Crystal record: NBrCl (P-1)

The starting structure is a calculated one from the Alexandria database (agm005625348).

How was it computed?
The geometry is from HSE06+D3 (VASP, 520 eV cutoff) under symmetry constraints. Single-point runs followed with G0W0@HSE06 (VASP).

Computing times, on virtual CPUs of a shared Intel Xeon server
Method | k-points | One run
HSE06+D3 (VASP) | 3×2×2 | not given
r2SCAN+D3(BJ) (our DFT code) | 8×5×4 | 90 s on 1 CPU
MS-PBEl (VASP) | 8×5×4 | not given
GLLB-SC (GPAW) | 8×5×4 | not given
ωB97X (VASP) | 5×3×3 | not given
G0W0@HSE06 (VASP) | 4×2×2 | not given
evGW@r2SCAN (VASP) | 3×2×2 | not given
G0W0+BSE (VASP) | 7×4×4 | not given
One run is the wall time to compute the 6-atom cell from scratch, at fixed geometry with those k-points, plus any analysis of its bands, orbitals and charges, which differs between methods. Semilocal runs correct the energies, forces and stresses of HSE06+D3 (VASP) for a coarse k-mesh, and a single run's time leaves them out. The time of a method with +BSE in its name includes its semilocal bands and screening, but not the run whose gap it borrows.

The G0W0@HSE06 gap is rough, as its basis and k-mesh aren't fully converged. HSE06+D3 (VASP): In tests on layered crystals, this functional mostly had a layer's own lattice within 1%, but put the layers 2 to 3% too far apart. The HSE06+D3 k-mesh is coarse, which can put its gap about 0.1 eV off.

What does the calculation predict?
Property | HSE06+D3 | G0W0@HSE06
Band gap (eV) | 3.26 | 5.06
Volume per atom (Å³) | 29.84 | n/a
Highest TO phonon at Γ (cm⁻¹) | 2548 | n/a

In HSE06+D3 the valence edge is mainly Br p and Cl p; the conduction edge is mainly Br p and Cl p. evGW@r2SCAN tends to overestimate gaps. The self-consistent evGW@r2SCAN in the program VASP gives a band gap of 5.50 eV. ωB97X typically makes a semiconductor's gap 4.2 eV too wide. The hybrid ωB97X in the program VASP disagrees on the band gap, giving 8.21 eV. rVV10 in our DFT code disagrees on the volume per atom, giving 26.48 Å³. Local-orbital vdW-DF-cx in the program SIESTA has no result, as its relaxation didn't settle in 14 steps. The machine-learned potential MACE-MPA-0+D3(BJ) has no result, as it relaxes the parent to another structure. Excitons were added by the Bethe-Salpeter equation (G0W0+BSE, in VASP), on r2SCAN bands moved rigidly to the gap of G0W0@HSE06. In tests, such excitons' binding energies lay 10 to 90% above those of published calculations. The ions are held still. In a polar crystal their screening weakens the real binding, at times severalfold if it is well under 1 eV. The equation's k-mesh and limited bands can put its refractive index 5% off, or 10% near the absorption edge. Too narrow a borrowed gap puts the excitons too low by as much, and an index too high. In G0W0+BSE, the lowest direct exciton's binding energy is 1.87 eV, the lowest bright exciton's energy is 4.23 eV and the mean refractive index at 589 nm is 1.93. The binding energy counts from the smallest direct gap, and that exciton is dark or weak.

What is known of its stability?
At 0 K, HSE06+D3 finds it unstable, with imaginary vibration at the zone centre (down to 126i cm⁻¹), though rVV10 in our DFT code finds no imaginary vibration at the zone centre.

Where are the atoms?
The crystal is triclinic (P-1). Its primitive cell in fractional coordinates:
a, b, c = 4.142, 6.671, 7.479 Å; α, β, γ = 69.56°, 69.36°, 90.65°
N 0.9694 0.9996 0.0239
N 0.0687 0.9782 0.1472
Cl 0.4222 0.254 0.4275
Cl 0.6158 0.7237 0.7436
Br 0.519 0.4889 0.0856
Br 0.519 0.4889 0.5856